Relaxed structures: IrBi2

In IrBi2, every Ir atom was replaced by Ru, Rh or Pt. Each began in the structure of IrBi2, and the atoms and the lattice relaxed within its symmetry.

IrBi2 (C2/m), relaxed in TM (VASP):
{"group": "C2/m", "cell": {"a": 12.877, "b": 4.132, "c": 5.812, "beta": 102.17}, "sites": [["Bi", "4i", 0.089, 0.5, 0.301], ["Bi", "4i", 0.1552, 0, 0.8358], ["Ir", "4i", 0.2343, 0, 0.3315]]}

IrBi2 (C2/m), relaxed in r2SCAN (our DFT code):
{"group": "C2/m", "cell": {"a": 13.575, "b": 4.057, "c": 6.131, "beta": 109.51}, "sites": [["Bi", "4i", 0.0978, 0.5, 0.2877], ["Bi", "4i", 0.1543, 0, 0.8265], ["Ir", "4i", 0.2367, 0, 0.3137]]}

IrBi2 (C2/m), relaxed in HSE06 (our DFT code):
{"group": "C2/m", "cell": {"a": 13.33, "b": 4.085, "c": 6.018, "beta": 107.65}, "sites": [["Bi", "4i", 0.0972, 0.5, 0.2899], ["Bi", "4i", 0.1556, 0, 0.827], ["Ir", "4i", 0.2361, 0, 0.3183]]}

IrBi2 (C2/m), relaxed in rev-vdW-DF2 (CP2K):
{"group": "C2/m", "cell": {"a": 13.292, "b": 4.157, "c": 5.973, "beta": 103.12}, "sites": [["Bi", "4i", 0.0905, 0.5, 0.3017], ["Bi", "4i", 0.1558, 0, 0.8373], ["Ir", "4i", 0.2349, 0, 0.3308]]}

RuBi2 (C2/m), relaxed in TM (VASP):
{"group": "C2/m", "cell": {"a": 13.037, "b": 4.012, "c": 5.818, "beta": 103.68}, "sites": [["Bi", "4i", 0.0854, 0.5, 0.3006], ["Bi", "4i", 0.1565, 0, 0.8429], ["Ru", "4i", 0.2334, 0, 0.3371]]}

RuBi2 (C2/m), relaxed in HSE06 (our DFT code):
{"group": "C2/m", "cell": {"a": 13.353, "b": 3.932, "c": 6.101, "beta": 108.51}, "sites": [["Bi", "4i", 0.0945, 0.5, 0.2919], ["Bi", "4i", 0.1572, 0, 0.8423], ["Ru", "4i", 0.2362, 0, 0.3228]]}

RhBi2 (C2/m), relaxed in TM (VASP):
{"group": "C2/m", "cell": {"a": 12.604, "b": 4.237, "c": 5.639, "beta": 102.72}, "sites": [["Bi", "4i", 0.0852, 0.5, 0.2961], ["Bi", "4i", 0.1558, 0, 0.8203], ["Rh", "4i", 0.2295, 0, 0.331]]}

RhBi2 (C2/m), relaxed in HSE06 (our DFT code):
{"group": "C2/m", "cell": {"a": 12.914, "b": 4.159, "c": 5.84, "beta": 105.8}, "sites": [["Bi", "4i", 0.0936, 0.5, 0.2945], ["Bi", "4i", 0.1558, 0, 0.822], ["Rh", "4i", 0.2332, 0, 0.3215]]}

RhBi2 (C2/m), relaxed in rev-vdW-DF2 (CP2K):
{"group": "C2/m", "cell": {"a": 13.007, "b": 4.259, "c": 5.842, "beta": 104.0}, "sites": [["Bi", "4i", 0.0877, 0.5, 0.2975], ["Bi", "4i", 0.1564, 0, 0.8236], ["Rh", "4i", 0.231, 0, 0.3293]]}

PtBi2 (C2/m), relaxed in PBEsol (our DFT code):
{"group": "C2/m", "cell": {"a": 12.806, "b": 4.198, "c": 5.746, "beta": 102.27}, "sites": [["Bi", "4i", 0.0756, 0.5, 0.2959], ["Bi", "4i", 0.1547, 0, 0.8213], ["Pt", "4i", 0.2275, 0, 0.3261]]}

PtBi2 (C2/m), relaxed in TM (VASP):
{"group": "C2/m", "cell": {"a": 12.813, "b": 4.203, "c": 5.726, "beta": 101.56}, "sites": [["Bi", "4i", 0.0763, 0.5, 0.2959], ["Bi", "4i", 0.1541, 0, 0.8231], ["Pt", "4i", 0.2283, 0, 0.3288]]}

PtBi2 (C2/m), relaxed in r2SCAN (our DFT code):
{"group": "C2/m", "cell": {"a": 12.967, "b": 4.166, "c": 5.93, "beta": 100.91}, "sites": [["Bi", "4i", 0.0849, 0.5, 0.3155], ["Bi", "4i", 0.1516, 0, 0.8409], ["Pt", "4i", 0.2358, 0, 0.3199]]}

PtBi2 (C2/m), relaxed in HSE06 (our DFT code):
{"group": "C2/m", "cell": {"a": 12.928, "b": 4.227, "c": 5.797, "beta": 103.37}, "sites": [["Bi", "4i", 0.0791, 0.5, 0.2995], ["Bi", "4i", 0.1562, 0, 0.8183], ["Pt", "4i", 0.2282, 0, 0.3217]]}

PtBi2 (C2/m), relaxed in rev-vdW-DF2 (CP2K):
{"group": "C2/m", "cell": {"a": 13.136, "b": 4.26, "c": 5.861, "beta": 101.97}, "sites": [["Bi", "4i", 0.0773, 0.5, 0.2977], ["Bi", "4i", 0.1549, 0, 0.8235], ["Pt", "4i", 0.2287, 0, 0.327]]}
